Relaxed structures: NbVMo6

In NbVMo6, one Mo atom in 24 (site 2 of 3) was replaced by Ti, W or Re. All runs used one cell of 32 atoms, in which the atoms and the lattice relaxed.

Ti substituting for Mo (site 2 of 3) in NbVMo6 (P4/mmm), 1 in 24, relaxed in r2SCAN:
{"group": "I4/mmm", "cell": {"a": 8.899, "c": 12.603}, "sites": [["Mo", "2a", 0, 0, 0], ["Mo", "4c", 0, 0.5, 0], ["Mo", "8f", 0.25, 0.25, 0.25], ["Mo", "16n", 0, 0.2491, 0.1267], ["Mo", "16n", 0, 0.252, 0.3715], ["Nb", "8h", 0.2487, 0.2487, 0.5], ["Ti", "2b", 0, 0, 0.5], ["V", "4d", 0, 0.5, 0.25], ["V", "4e", 0, 0, 0.2509]]}

Ti substituting for Mo (site 2 of 3) in NbVMo6 (P4/mmm), 1 in 24, relaxed in PBEsol:
{"group": "I4/mmm", "cell": {"a": 8.837, "c": 12.514}, "sites": [["Mo", "2b", 0, 0, 0.5], ["Mo", "4c", 0, 0.5, 0], ["Mo", "8f", 0.25, 0.25, 0.25], ["Mo", "16n", 0, 0.2492, 0.3732], ["Mo", "16n", 0, 0.2517, 0.1283], ["Nb", "8h", 0.2488, 0.2488, 0], ["Ti", "2a", 0, 0, 0], ["V", "4d", 0, 0.5, 0.25], ["V", "4e", 0, 0, 0.2492]]}

Ti substituting for Mo (site 2 of 3) in NbVMo6 (P4/mmm), 1 in 24, relaxed in r2SCAN+SOC:
{"group": "I4/mmm", "cell": {"a": 8.898, "c": 12.604}, "sites": [["Mo", "2a", 0, 0, 0], ["Mo", "4c", 0, 0.5, 0], ["Mo", "8f", 0.25, 0.25, 0.25], ["Mo", "16n", 0, 0.2491, 0.1267], ["Mo", "16n", 0, 0.252, 0.3715], ["Nb", "8h", 0.2487, 0.2487, 0.5], ["Ti", "2b", 0, 0, 0.5], ["V", "4d", 0, 0.5, 0.25], ["V", "4e", 0, 0, 0.2509]]}

Ti substituting for Mo (site 2 of 3) in NbVMo6 (P4/mmm), 1 in 24, relaxed in HSE06:
{"group": "I4/mmm", "cell": {"a": 8.853, "c": 12.54}, "sites": [["Mo", "2a", 0, 0, 0], ["Mo", "4c", 0, 0.5, 0], ["Mo", "8f", 0.25, 0.25, 0.25], ["Mo", "16n", 0, 0.249, 0.1268], ["Mo", "16n", 0, 0.2524, 0.3712], ["Nb", "8h", 0.2485, 0.2485, 0.5], ["Ti", "2b", 0, 0, 0.5], ["V", "4d", 0, 0.5, 0.25], ["V", "4e", 0, 0, 0.251]]}

W substituting for Mo (site 2 of 3) in NbVMo6 (P4/mmm), 1 in 24, relaxed in r2SCAN:
{"group": "I4/mmm", "cell": {"a": 8.901, "c": 12.593}, "sites": [["Mo", "2a", 0, 0, 0], ["Mo", "4c", 0, 0.5, 0], ["Mo", "8f", 0.25, 0.25, 0.25], ["Mo", "16n", 0, 0.2499, 0.1272], ["Mo", "16n", 0, 0.2502, 0.3727], ["Nb", "8h", 0.2498, 0.2498, 0.5], ["V", "4d", 0, 0.5, 0.25], ["V", "4e", 0, 0, 0.2503], ["W", "2b", 0, 0, 0.5]]}

W substituting for Mo (site 2 of 3) in NbVMo6 (P4/mmm), 1 in 24, relaxed in PBEsol:
{"group": "I4/mmm", "cell": {"a": 8.841, "c": 12.507}, "sites": [["Mo", "2b", 0, 0, 0.5], ["Mo", "4c", 0, 0.5, 0], ["Mo", "8f", 0.25, 0.25, 0.25], ["Mo", "16n", 0, 0.2499, 0.3728], ["Mo", "16n", 0, 0.2503, 0.1274], ["Nb", "8h", 0.2499, 0.2499, 0], ["V", "4d", 0, 0.5, 0.25], ["V", "4e", 0, 0, 0.2498], ["W", "2a", 0, 0, 0]]}

W substituting for Mo (site 2 of 3) in NbVMo6 (P4/mmm), 1 in 24, relaxed in r2SCAN+SOC:
{"group": "I4/mmm", "cell": {"a": 8.902, "c": 12.595}, "sites": [["Mo", "2a", 0, 0, 0], ["Mo", "4c", 0, 0.5, 0], ["Mo", "8f", 0.25, 0.25, 0.25], ["Mo", "16n", 0, 0.2499, 0.1272], ["Mo", "16n", 0, 0.2502, 0.3726], ["Nb", "8h", 0.2498, 0.2498, 0.5], ["V", "4d", 0, 0.5, 0.25], ["V", "4e", 0, 0, 0.2503], ["W", "2b", 0, 0, 0.5]]}

W substituting for Mo (site 2 of 3) in NbVMo6 (P4/mmm), 1 in 24, relaxed in HSE06:
{"group": "I4/mmm", "cell": {"a": 8.855, "c": 12.53}, "sites": [["Mo", "2a", 0, 0, 0], ["Mo", "4c", 0, 0.5, 0], ["Mo", "8f", 0.25, 0.25, 0.25], ["Mo", "16n", 0, 0.2499, 0.1274], ["Mo", "16n", 0, 0.2504, 0.3724], ["Nb", "8h", 0.2498, 0.2498, 0.5], ["V", "4d", 0, 0.5, 0.25], ["V", "4e", 0, 0, 0.2503], ["W", "2b", 0, 0, 0.5]]}

Re substituting for Mo (site 2 of 3) in NbVMo6 (P4/mmm), 1 in 24, relaxed in r2SCAN:
{"group": "I4/mmm", "cell": {"a": 8.891, "c": 12.582}, "sites": [["Mo", "2a", 0, 0, 0], ["Mo", "4c", 0, 0.5, 0], ["Mo", "8f", 0.25, 0.25, 0.25], ["Mo", "16n", 0, 0.2491, 0.3731], ["Mo", "16n", 0, 0.2504, 0.1275], ["Nb", "8h", 0.2497, 0.2497, 0.5], ["Re", "2b", 0, 0, 0.5], ["V", "4d", 0, 0.5, 0.25], ["V", "4e", 0, 0, 0.2505]]}

Re substituting for Mo (site 2 of 3) in NbVMo6 (P4/mmm), 1 in 24, relaxed in PBEsol:
{"group": "I4/mmm", "cell": {"a": 8.832, "c": 12.497}, "sites": [["Mo", "2a", 0, 0, 0], ["Mo", "4c", 0, 0.5, 0], ["Mo", "8f", 0.25, 0.25, 0.25], ["Mo", "16n", 0, 0.2493, 0.373], ["Mo", "16n", 0, 0.2504, 0.1274], ["Nb", "8h", 0.2497, 0.2497, 0.5], ["Re", "2b", 0, 0, 0.5], ["V", "4d", 0, 0.5, 0.25], ["V", "4e", 0, 0, 0.2505]]}

Re substituting for Mo (site 2 of 3) in NbVMo6 (P4/mmm), 1 in 24, relaxed in r2SCAN+SOC:
{"group": "I4/mmm", "cell": {"a": 8.893, "c": 12.584}, "sites": [["Mo", "2a", 0, 0, 0], ["Mo", "4c", 0, 0.5, 0], ["Mo", "8f", 0.25, 0.25, 0.25], ["Mo", "16n", 0, 0.2491, 0.3731], ["Mo", "16n", 0, 0.2505, 0.1275], ["Nb", "8h", 0.2496, 0.2496, 0.5], ["Re", "2b", 0, 0, 0.5], ["V", "4d", 0, 0.5, 0.25], ["V", "4e", 0, 0, 0.2505]]}

Re substituting for Mo (site 2 of 3) in NbVMo6 (P4/mmm), 1 in 24, relaxed in HSE06:
{"group": "I4/mmm", "cell": {"a": 8.846, "c": 12.52}, "sites": [["Mo", "2a", 0, 0, 0], ["Mo", "4c", 0, 0.5, 0], ["Mo", "8f", 0.25, 0.25, 0.25], ["Mo", "16n", 0, 0.2491, 0.373], ["Mo", "16n", 0, 0.2504, 0.1276], ["Nb", "8h", 0.2497, 0.2497, 0.5], ["Re", "2b", 0, 0, 0.5], ["V", "4d", 0, 0.5, 0.25], ["V", "4e", 0, 0, 0.2504]]}
